Relaxed structures: La2NiCuGe2

Films of La2NiCuGe2 with (11-20) faces were cut to different thicknesses. Each has the bulk's composition, and bare surfaces. The in-plane lattice was held at the bulk's, and all atoms relaxed.

La2NiCuGe2 (P-6m2), relaxed in r2SCAN+rVV10:
{"group": "P-6m2", "cell": {"a": 4.182, "c": 8.492}, "sites": [["Cu", "1d", "1/3", "2/3", 0.5], ["Ge", "1b", 0, 0, 0.5], ["Ge", "1c", "1/3", "2/3", 0], ["La", "2i", "2/3", "1/3", 0.2418], ["Ni", "1a", 0, 0, 0]]}

The (11-20) surface of La2NiCuGe2 (P-6m2), 4.2 Å film, relaxed in r2SCAN:
12
Lattice="8.5387 0 0 0 7.2691 0 0 0 15.0795" pbc="T T F"
Ge 0 6.007 6.324
Ge 4.269 1.34 6.537
Cu 4.269 6.269 6.572
La 2.061 3.596 6.665
La 6.478 3.596 6.665
Ni 0 0.999 6.871
Ni 0 4.633 8.209
La 2.061 7.231 8.414
La 6.478 7.231 8.414
Cu 4.269 2.635 8.507
Ge 4.269 4.974 8.543
Ge 0 2.372 8.756

The (11-20) surface of La2NiCuGe2 (P-6m2), 4.2 Å film, relaxed in PBEsol:
12
Lattice="8.407 0 0 0 7.1997 0 0 0 15.0795" pbc="T T F"
Ge 0 5.972 6.279
Ge 4.203 1.301 6.492
Cu 4.203 6.164 6.591
La 2.013 3.561 6.69
La 6.394 3.561 6.69
Ni 0 1.04 6.863
Ni 0 4.64 8.217
La 2.013 7.161 8.389
La 6.394 7.161 8.389
Cu 4.203 2.565 8.489
Ge 4.203 4.901 8.588
Ge 0 2.373 8.8

The (11-20) surface of La2NiCuGe2 (P-6m2), 4.2 Å film, relaxed in r2SCAN+rVV10:
12
Lattice="8.4937 0 0 0 7.2434 0 0 0 15.0795" pbc="T T F"
Ge 0 6.001 6.312
Ge 4.247 1.321 6.528
Cu 4.247 6.229 6.577
La 2.047 3.582 6.659
La 6.447 3.582 6.659
Ni 0 1.016 6.875
Ni 0 4.638 8.205
La 2.047 7.204 8.42
La 6.447 7.204 8.42
Cu 4.247 2.607 8.502
Ge 4.247 4.942 8.551
Ge 0 2.38 8.767

The (11-20) surface of La2NiCuGe2 (P-6m2), 6.2 Å film, relaxed in r2SCAN:
18
Lattice="8.5387 0 0 0 7.2691 0 0 0 17.159" pbc="T T F"
Ge 4.269 1.362 6.384
La 2.093 3.572 6.537
La 6.446 3.572 6.537
Ge 0 5.937 6.475
Ni 0 0.995 6.813
Cu 4.269 6.315 6.781
La 2.02 0.054 8.579
La 6.518 0.054 8.579
Cu 4.269 2.341 8.579
Ge 0 2.575 8.579
Ge 4.269 4.715 8.579
Ni 0 4.906 8.579
Ni 0 0.995 10.346
Cu 4.269 6.315 10.378
La 2.093 3.572 10.622
La 6.446 3.572 10.622
Ge 0 5.937 10.684
Ge 4.269 1.362 10.775

The (11-20) surface of La2NiCuGe2 (P-6m2), 6.2 Å film, relaxed in PBEsol:
18
Lattice="8.407 0 0 0 7.1997 0 0 0 17.159" pbc="T T F"
Ge 4.203 1.336 6.376
Ge 0 5.896 6.45
La 2.054 3.541 6.558
La 6.353 3.541 6.558
Ni 0 1.017 6.806
Cu 4.203 6.227 6.778
La 1.985 0.048 8.579
La 6.422 0.048 8.579
Cu 4.203 2.287 8.579
Ge 0 2.561 8.579
Ge 4.203 4.651 8.579
Ni 0 4.884 8.579
Ni 0 1.017 10.353
Cu 4.203 6.227 10.381
La 2.054 3.541 10.601
La 6.353 3.541 10.601
Ge 0 5.896 10.709
Ge 4.203 1.336 10.783

The (11-20) surface of La2NiCuGe2 (P-6m2), 6.2 Å film, relaxed in r2SCAN+rVV10:
18
Lattice="8.4937 0 0 0 7.2434 0 0 0 17.159" pbc="T T F"
Ge 4.247 1.346 6.384
La 2.081 3.56 6.534
La 6.413 3.56 6.534
Ge 0 5.926 6.467
Ni 0 1.006 6.811
Cu 4.247 6.277 6.78
La 2.011 0.052 8.579
La 6.483 0.052 8.579
Cu 4.247 2.32 8.579
Ge 0 2.576 8.579
Ge 4.247 4.689 8.579
Ni 0 4.905 8.579
Ni 0 1.006 10.348
Cu 4.247 6.277 10.379
La 2.081 3.56 10.625
La 6.413 3.56 10.625
Ge 0 5.926 10.692
Ge 4.247 1.346 10.775

The (11-20) surface of La2NiCuGe2 (P-6m2), 8.3 Å film, relaxed in r2SCAN:
24
Lattice="8.5387 0 0 0 7.2691 0 0 0 19.2385" pbc="T T F"
Ge 4.269 1.398 6.442
Ge 0 5.953 6.388
La 2.057 3.58 6.572
La 6.482 3.58 6.572
Cu 4.269 6.314 6.653
Ni 0 0.992 6.801
La 2.067 0.015 8.489
La 6.472 0.015 8.489
Ge 4.269 4.784 8.494
Ni 0 4.868 8.498
Ge 0 2.464 8.645
Cu 4.269 2.383 8.663
Cu 4.269 6.018 10.575
Ge 0 6.098 10.593
Ge 4.269 1.149 10.745
Ni 0 1.234 10.74
La 2.067 3.649 10.75
La 6.472 3.649 10.75
Ni 0 4.626 12.438
Cu 4.269 2.679 12.586
La 2.057 7.215 12.666
La 6.482 7.215 12.666
Ge 4.269 5.032 12.797
Ge 0 2.318 12.85

The (11-20) surface of La2NiCuGe2 (P-6m2), 8.3 Å film, relaxed in PBEsol:
24
Lattice="8.407 0 0 0 7.1997 0 0 0 19.2385" pbc="T T F"
Ge 4.203 1.37 6.43
Ge 0 5.919 6.367
La 2.008 3.546 6.619
La 6.399 3.546 6.619
Cu 4.203 6.227 6.667
Ni 0 1.02 6.807
La 2.033 0.013 8.496
La 6.374 0.013 8.496
Ge 4.203 4.728 8.519
Ni 0 4.828 8.487
Cu 4.203 2.345 8.653
Ge 0 2.443 8.678
Cu 4.203 5.945 10.586
Ge 0 6.043 10.561
Ge 4.203 1.128 10.719
La 2.033 3.613 10.743
La 6.374 3.613 10.743
Ni 0 1.229 10.751
Ni 0 4.62 12.432
Cu 4.203 2.627 12.571
La 2.008 7.146 12.62
La 6.399 7.146 12.62
Ge 4.203 4.97 12.808
Ge 0 2.319 12.871

The (11-20) surface of La2NiCuGe2 (P-6m2), 8.3 Å film, relaxed in r2SCAN+rVV10:
24
Lattice="8.4937 0 0 0 7.2434 0 0 0 19.2385" pbc="T T F"
Ge 4.247 1.384 6.44
Ge 0 5.941 6.386
La 2.044 3.567 6.573
La 6.45 3.567 6.573
Cu 4.247 6.279 6.657
Ni 0 1.001 6.801
La 2.058 0.014 8.495
La 6.436 0.014 8.495
Ge 4.247 4.761 8.5
Ni 0 4.86 8.498
Ge 0 2.46 8.65
Cu 4.247 2.368 8.662
Cu 4.247 5.99 10.577
Ge 0 6.082 10.589
Ge 4.247 1.139 10.738
Ni 0 1.238 10.74
La 2.058 3.636 10.743
La 6.436 3.636 10.743
Ni 0 4.623 12.437
Cu 4.247 2.657 12.581
La 2.044 7.189 12.666
La 6.45 7.189 12.666
Ge 4.247 5.005 12.798
Ge 0 2.319 12.853
